Crystal record: HfTi2N3 (P2/m)

This crystal was modelled from ZrTi2N3 (P2/m; itself made from TiN by substitution) by replacing Zr by Hf.

We optimised the atoms and lattice with plane-wave PBEsol in VASP, keeping the symmetry. For comparison we relaxed it with the machine-learned potential MACE-MPA-0.

Computing times, on virtual CPUs of a shared server
Method | k-points | One run
PBEsol (VASP) | 6×10×4 | 4.2 min on 2 CPUs
r2SCAN (VASP) | 6×10×4 | 4.1 min on 6 CPUs
MACE-MPA-0 | n/a | under 1 s on 1 CPU
One run is the wall time to compute the 12-atom cell from scratch, at fixed geometry with those k-points, plus any analysis of its bands, orbitals and charges, which differs between methods.

The density of states is a broadened average over interpolated bands, and can be 20% or more from the value at the Fermi level itself.

data_HfTi2N3
_symmetry_space_group_name_H-M 'P2/m'
_symmetry_Int_Tables_number 10
_cell_length_a 5.29
_cell_length_b 3.057
_cell_length_c 7.469
_cell_angle_alpha 90
_cell_angle_beta 90.08
_cell_angle_gamma 90
loop_
_atom_site_label
_atom_site_fract_x
_atom_site_fract_y
_atom_site_fract_z
N1 0.3381 0 0.1597
N2 0 0 0.5
N3 0.8287 0.5 0.1626
N4 0.5 0.5 0.5
Ti1 0 0 0
Ti2 0.6648 0 0.3251
Ti3 0.5 0.5 0
Hf1 0.1696 0.5 0.3298

Formation energy (eV/atom): PBEsol gives −1.937, MACE-MPA-0 gives −1.775
Volume per atom (Å³): PBEsol gives 10.07, MACE-MPA-0 gives 10.37
Bulk modulus (GPa): MACE-MPA-0 gives 256
Density of states within 0.4 eV of E_F (states/eV per atom): PBEsol gives 0.39

It has no band gap in PBEsol, and the states at the Fermi level are mainly Ti d.

At 0 K, MACE-MPA-0 finds no imaginary vibration in a supercell of 48 atoms.